Relaxed structures: LiZn3B

In LiZn3B at 6 GPa, every Li atom was replaced by Mg, Ag or Au. Each began in the structure of LiZn3B, and the atoms and the lattice relaxed at 6 GPa within its symmetry.

MgZn3B (P6/mmm), at 6 GPa, relaxed in PBE (VASP):
{"group": "P6/mmm", "cell": {"a": 5.244, "c": 5.74}, "sites": [["B", "2d", "1/3", "2/3", 0.5], ["Mg", "1a", 0, 0, 0], ["Mg", "1b", 0, 0, 0.5], ["Zn", "6i", 0, 0.5, 0.224]]}

AgZn3B (P6/mmm), at 6 GPa, relaxed in PBE (VASP):
{"group": "P6/mmm", "cell": {"a": 5.181, "c": 5.721}, "sites": [["Ag", "1a", 0, 0, 0], ["Ag", "1b", 0, 0, 0.5], ["B", "2d", "1/3", "2/3", 0.5], ["Zn", "6i", 0, 0.5, 0.2233]]}

AuZn3B (P6/mmm), at 6 GPa, relaxed in PBE (VASP):
{"group": "P6/mmm", "cell": {"a": 5.188, "c": 5.721}, "sites": [["Au", "1a", 0, 0, 0], ["Au", "1b", 0, 0, 0.5], ["B", "2d", "1/3", "2/3", 0.5], ["Zn", "6i", 0, 0.5, 0.2237]]}
